Relaxed structures: Hf4Co7Ge6

The amount of Nb in Hf4Co7Ge6 was varied, by putting it in place of one Hf atom in cells of 34 and 17 atoms. In each cell the atoms and the lattice relaxed.

Nb substituting for Hf in Hf4Co7Ge6 (Im-3m), 12.5% Nb, spin-polarized, relaxed in PBE (GPAW):
{"group": "R-3m", "cell": {"a": 11.08, "c": 13.586}, "sites": [["Co", "6c", 0, 0, 0.2512], ["Co", "18f", 0, 0.2489, 0], ["Co", "18g", 0, 0.2501, 0.5], ["Ge", "18h", 0.1043, 0.2086, 0.143], ["Ge", "18h", 0.1062, 0.2123, 0.6438], ["Hf", "3b", 0, 0, 0.5], ["Hf", "9d", 0, 0.5, 0.5], ["Hf", "9e", 0, 0.5, 0], ["Nb", "3a", 0, 0, 0]]}

Nb substituting for Hf in Hf4Co7Ge6 (Im-3m), 25% Nb, spin-polarized, relaxed in PBE (GPAW):
{"group": "R-3m", "cell": {"a": 11.055, "c": 6.785}, "sites": [["Co", "3a", 0, 0, 0], ["Co", "18g", 0, 0.2491, 0.5], ["Ge", "18h", 0.1046, 0.2092, 0.2144], ["Hf", "9d", 0, 0.5, 0.5], ["Nb", "3b", 0, 0, 0.5]]}
